Relaxed structures: ZnGeP2

In ZnGeP2, one Ge atom in 8 was replaced by Al, Si or Ga. All runs used one cell of 32 atoms, in which the atoms and the lattice relaxed.

ZnGeP2 (I-42d), relaxed in LDA (VASP):
{"group": "I-42d", "cell": {"a": 5.389, "c": 10.621}, "sites": [["Ge", "4b", 0, 0, 0.5], ["P", "8d", 0.249, 0.25, 0.625], ["Zn", "4a", 0, 0, 0]]}

Al substituting for Ge in ZnGeP2 (I-42d), 1 in 8, relaxed in LDA (VASP):
{"group": "I-4", "cell": {"a": 7.59, "c": 21.429}, "sites": [["Al", "2a", 0, 0, 0], ["Ge", "2b", 0, 0, 0.5], ["Ge", "2c", 0, 0.5, 0.25], ["Ge", "2d", 0, 0.5, 0.75], ["Ge", "8g", 0.2469, 0.7492, 0.3752], ["P", "8g", 0.0001, 0.247, 0.3111], ["P", "8g", 0.0003, 0.7497, 0.5623], ["P", "8g", 0.0004, 0.7482, 0.8136], ["P", "8g", 0.0011, 0.2507, 0.0633], ["Zn", "4e", 0, 0, 0.2477], ["Zn", "4f", 0, 0.5, 0.0012], ["Zn", "8g", 0.2471, 0.2512, 0.3751]]}

Si substituting for Ge in ZnGeP2 (I-42d), 1 in 8, relaxed in LDA (VASP):
{"group": "I-4", "cell": {"a": 7.609, "c": 21.185}, "sites": [["Ge", "2b", 0, 0, 0.5], ["Ge", "2c", 0, 0.5, 0.25], ["Ge", "2d", 0, 0.5, 0.75], ["Ge", "8g", 0.2486, 0.7508, 0.8754], ["P", "8g", 0, 0.7504, 0.8122], ["P", "8g", 0.0002, 0.2497, 0.5625], ["P", "8g", 0.0006, 0.7482, 0.3133], ["P", "8g", 0.0012, 0.2437, 0.0606], ["Si", "2a", 0, 0, 0], ["Zn", "4e", 0, 0, 0.2511], ["Zn", "4f", 0, 0.5, 0.0001], ["Zn", "8g", 0.2483, 0.7507, 0.1243]]}

Ga substituting for Ge in ZnGeP2 (I-42d), 1 in 8, relaxed in LDA (VASP):
{"group": "I-4", "cell": {"a": 7.587, "c": 21.411}, "sites": [["Ga", "2a", 0, 0, 0], ["Ge", "2b", 0, 0, 0.5], ["Ge", "2c", 0, 0.5, 0.25], ["Ge", "2d", 0, 0.5, 0.75], ["Ge", "8g", 0.2477, 0.7484, 0.3754], ["P", "8g", 0, 0.7496, 0.5623], ["P", "8g", 0.0001, 0.2497, 0.0629], ["P", "8g", 0.0002, 0.7523, 0.3114], ["P", "8g", 0.0003, 0.7486, 0.8134], ["Zn", "4e", 0, 0, 0.2482], ["Zn", "4f", 0, 0.5, 0.0012], ["Zn", "8g", 0.2476, 0.2511, 0.3751]]}
